Monoclinic In2SbGaAlAs5 from first principles

This crystal was built from In3GaAlAs5 (Cm; itself made from InAs by substitution) by replacing 33.3% of the In by Sb in an ordered pattern.

Our DFT code relaxed the cell in PBEsol, with our DFT code's soft PAW datasets, plane waves to 420 eV, Gaussian smearing of 0.02 eV. A copy was also relaxed with the hybrid HSE06 (our DFT code), the machine-learned potential MACE-MPA-0 and r2SCAN (our DFT code).

Computing times, on virtual CPUs of a shared AMD EPYC server
Method | k-points | One run
PBEsol (our DFT code) | 6×5×6 | 2.1 min on 1 CPU
r2SCAN (our DFT code) | 6×5×6 | 96 s on 1 CPU
r2SCAN-L (VASP) | 6×5×6 | not given
B3LYP (our DFT code) | 4×4×4 | 90 s on 4 CPUs
HSE06 (our DFT code) | 4×4×4 | 2.1 min on 4 CPUs
HSE06 (VASP) | 4×3×4 | not given
MACE-MPA-0 | n/a | under 1 s on 1 CPU
One run is the wall time to compute the 10-atom cell from scratch, at fixed geometry with those k-points, plus any analysis of its bands, orbitals and charges, which differs between methods. Semilocal runs correct the energies, forces and stresses of B3LYP (our DFT code) and HSE06 (our DFT code) for a coarse k-mesh, and a single run's time leaves them out.

Spin-orbit coupling is left out of the properties listed below, though the crystal holds Sb. The HSE06 k-mesh is coarse, which can put its gap about 0.1 eV off.

The crystal is monoclinic (Cm). Its primitive cell in extended XYZ format, in Å:
10
Lattice="0 4.1858 0 -1.9892 0 5.8053 9.0916 -2.0929 5.1442" pbc="T T T"
Al 2.703 2.093 5.07
Ga -1.538 2.093 4.563
As -0.014 0 0.075
As 0.722 2.093 3.556
As 2.157 0 6.224
As 4.982 2.093 4.118
As 6.105 0 7.749
Sb 1.671 0 2.139
In 3.549 0 8.431
In 6.581 2.093 6.227

Al has 4 As at 2.45 to 2.49 Å; In has 4 As at 2.61 to 2.69 Å; Ga has 4 As at 2.44 to 2.52 Å.

At 0 K, PBEsol finds it unstable against strain.

Property | PBEsol | HSE06 | MACE-MPA-0 | r2SCAN
Band gap (eV) | 0.18 | 0.67 | n/a | 0.41
Formation energy (eV/atom) | −0.109 | −0.239 | −0.170 | −0.253
Volume per atom (Å³) | 26.38 | 26.79 | 27.99 | 26.79
Harmonic-mean electron mass (m_e) | n/a | n/a | n/a | 0.520
Harmonic-mean hole mass (m_e) | n/a | 0.44 | n/a | 0.50

The hybrid B3LYP in our DFT code disagrees on the band gap, giving 0.99 eV. The tight-binding model GFN1-xTB has no result, as it failed a test of convergence.